Relaxed structures: SiO2

Biaxial strain was applied to SiO2 in the (001) plane. Positive strain is tensile. The atoms and the rest of the lattice relaxed, so that the only stress is the imposed one.

SiO2 (C2/c), -1.5% biaxial strain in the (001) plane, relaxed in PBEsol:
{"group": "C2/c", "cell": {"a": 7.069, "b": 12.253, "c": 7.174, "beta": 118.98}, "sites": [["O", "4d", 0.25, 0.25, 0.5], ["O", "4e", 0, 0.1397, 0.75], ["O", "8f", 0.0742, 0.3772, 0.0617], ["O", "8f", 0.1965, 0.0386, 0.472], ["O", "8f", 0.2343, 0.1485, 0.1716], ["Si", "8f", 0.185, 0.3596, 0.5753], ["Si", "8f", 0.2125, 0.0932, 0.9578]]}

SiO2 (C2/c), -3% biaxial strain in the (001) plane, relaxed in PBEsol:
{"group": "C2/c", "cell": {"a": 6.961, "b": 12.066, "c": 7.192, "beta": 118.34}, "sites": [["O", "4c", 0.25, 0.25, 0], ["O", "4e", 0, 0.1444, 0.25], ["O", "8f", 0.0723, 0.3801, 0.5611], ["O", "8f", 0.1857, 0.0386, 0.9675], ["O", "8f", 0.2341, 0.1501, 0.6716], ["Si", "8f", 0.1876, 0.3606, 0.0781], ["Si", "8f", 0.2089, 0.0948, 0.4569]]}

SiO2 (C2/c), -4.5% biaxial strain in the (001) plane, relaxed in PBEsol:
{"group": "C2/c", "cell": {"a": 6.853, "b": 11.88, "c": 7.212, "beta": 117.66}, "sites": [["O", "4c", 0.25, 0.25, 0], ["O", "4e", 0, 0.1485, 0.25], ["O", "8f", 0.0709, 0.3825, 0.5604], ["O", "8f", 0.1762, 0.0386, 0.9637], ["O", "8f", 0.2339, 0.1515, 0.6716], ["Si", "8f", 0.1898, 0.3615, 0.0808], ["Si", "8f", 0.2051, 0.0963, 0.4563]]}

SiO2 (C2/c), -4.5% biaxial strain in the (001) plane, other dimensions held, relaxed in PBEsol:
{"group": "C2/c", "cell": {"a": 6.853, "b": 11.88, "c": 7.081, "beta": 118.49}, "sites": [["O", "4c", 0.25, 0.25, 0], ["O", "4e", 0, 0.1511, 0.25], ["O", "8f", 0.0739, 0.3855, 0.5734], ["O", "8f", 0.174, 0.0384, 0.9634], ["O", "8f", 0.2439, 0.1524, 0.6741], ["Si", "8f", 0.1874, 0.3623, 0.0756], ["Si", "8f", 0.2082, 0.0958, 0.4546]]}
